Monoclinic In8Ga2PNAs8 from first principles

This crystal was derived from In4GaPAs4 (Imm2; itself made from InAs by substitution) by replacing 50% of the P by N in an ordered pattern.

PBEsol: plane-wave DFT (VASP), gave the structure
MACE-MPA-0+D3(BJ): machine-learned potential, relaxed for itself

Computing times, on virtual CPUs of a shared server
Method | k-points | One run
PBEsol (VASP) | 4×4×4 | 3.8 min on 12 CPUs
MS2 (VASP) | 4×4×4 | 12 min on 16 CPUs
HSE06 (VASP) | 2×2×2 | 8.8 min on 16 CPUs
MACE-MPA-0+D3(BJ) | n/a | under 1 s on 1 CPU
One run is the wall time to compute the 20-atom cell from scratch, at fixed geometry with those k-points, plus any analysis of its bands, orbitals and charges, which differs between methods.

The formation energy's elemental references include orthorhombic P.

Monoclinic, C2 (No. 5), with a = 5.870 Å, b = 29.251 Å, c = 5.871 Å, β = 90.3°
N 2a (0, 0.9937, 0)
P 2b (0, 0.4925, 1/2)
Ga 4c (0.216, 0.9592, 0.216)
As 2a (0, 0.4137, 0), 2b (0, 0.9142, 1/2), 2b (0, 0.3025, 1/2), 2a (0, 0.8092, 0), 2a (0, 0.1954, 0), 2b (0, 0.7002, 1/2), 2b (0, 0.0893, 1/2), 2a (0, 0.5904, 0)
In 4c (0.239, 0.3596, 0.264), 4c (0.248, 0.7516, 0.237), 4c (0.257, 0.1434, 0.261), 4c (0.270, 0.5357, 0.228)

Ga has 2 As at 2.48, 1 N at 2.05 and 1 P at 2.54 Å.

At 0 K, MACE-MPA-0+D3(BJ) finds no imaginary vibration in a supercell of 80 atoms. Its PBEsol energy of mixing from In4GaPAs4 and In4GaNAs4 in the Imm2 structure is −9 meV/atom.

Formation energy (eV/atom): PBEsol gives −0.141, MACE-MPA-0+D3(BJ) gives −0.144
Volume per atom (Å³): PBEsol gives 25.20, MACE-MPA-0+D3(BJ) gives 25.60
Bulk modulus (GPa): MACE-MPA-0+D3(BJ) gives 63

It has no band gap in PBEsol. The tight-binding model GFN1-xTB has no result, as it failed a test of convergence.